Crystal record: Li3Nb2BiO9 (P-3m1)

Li3Nb2BiO9 was derived from K3Nb2BiO9 (P-3m1) by replacing K by Li.

Method
We optimised the atoms and lattice with plane-wave HSE06 in our DFT code, keeping the symmetry. For comparison we relaxed it with r2SCAN (our DFT code) and the machine-learned potential MACE-MPA-0.

Computing times, on virtual CPUs of a shared AMD EPYC server
Method | k-points | One run
HSE06 (our DFT code) | 7×7×5 | 41 s on 6 CPUs
r2SCAN (our DFT code) | 7×7×5 | 50 s on 1 CPU
LAK (VASP) | 7×7×5 | not given
B3PW91 (VASP) | 4×4×3 | not given
HSE06+BSE (VASP) | 6×6×4 | not given
MACE-MPA-0 | n/a | under 1 s on 1 CPU
One run is the wall time to compute the 15-atom cell from scratch, at fixed geometry with those k-points, plus any analysis of its bands, orbitals and charges, which differs between methods. The time of a method with +BSE in its name includes its semilocal bands and screening, but not the run whose gap it borrows.

An atom moved by 1.0 Å as the cell relaxed, so its bonds may not be those that it was built with. A machine-learned potential finds that this structure, once disturbed, distorts and gains at least 119 meV per atom. Spin-orbit coupling is left out of the properties listed below, though the crystal holds Bi.

Structure
The crystal is trigonal (P-3m1). Its primitive cell in POSCAR format:
Li3Nb2BiO9
1.0
5.5367 0 0
-2.7683 4.7949 0
0 0 7.0964
O Li Nb Bi
9 3 2 1
Direct
0.5 0 0
0 0.5 0
0.5 0.5 0
0.1662 0.8338 0.6794
0.8338 0.1662 0.3206
0.1662 0.3324 0.6794
0.8338 0.6676 0.3206
0.6676 0.8338 0.6794
0.3324 0.1662 0.3206
0 0 0
0.3333 0.6667 0.1964
0.6667 0.3333 0.8036
0.3333 0.6667 0.822
0.6667 0.3333 0.178
0 0 0.5

Properties
Property | Method and value
Band gap (eV) | HSE06 gives 3.11, r2SCAN gives 1.93
Formation energy (eV/atom) | HSE06 gives −1.975, r2SCAN gives −2.108, MACE-MPA-0 gives −2.036
Volume per atom (Å³) | HSE06 gives 12.56, r2SCAN gives 12.75, MACE-MPA-0 gives 13.52
Harmonic-mean electron mass (m_e) | r2SCAN gives 0.415

In HSE06 the gap is indirect. Local-orbital optB88-vdW in the program SIESTA disagrees on the band gap, giving 0.66 eV. Excitons were added by the Bethe-Salpeter equation (HSE06+BSE, in VASP), on r2SCAN bands moved rigidly to the gap of HSE06. In tests, such excitons' binding energies lay 10 to 90% above those of published calculations. The ions are held still. In a polar crystal their screening weakens the real binding, at times severalfold if it is well under 1 eV. The equation's k-mesh and limited bands can put its refractive index 5% off, or 10% near the absorption edge. HSE06's gap is often 1 to 3 eV too narrow in a wide-gap crystal, and about 1 eV in a thin film, which puts the excitons too low by as much, and an index up to 15% too high. In HSE06+BSE, the lowest direct exciton's binding energy is 0.50 eV and the mean refractive index at 589 nm is 2.29. The binding energy counts from the smallest direct gap, and that exciton is dark or weak.

Stability
At 0 K, PBEsol in our DFT code finds it unstable, with imaginary vibration at the zone centre (down to 200i cm⁻¹).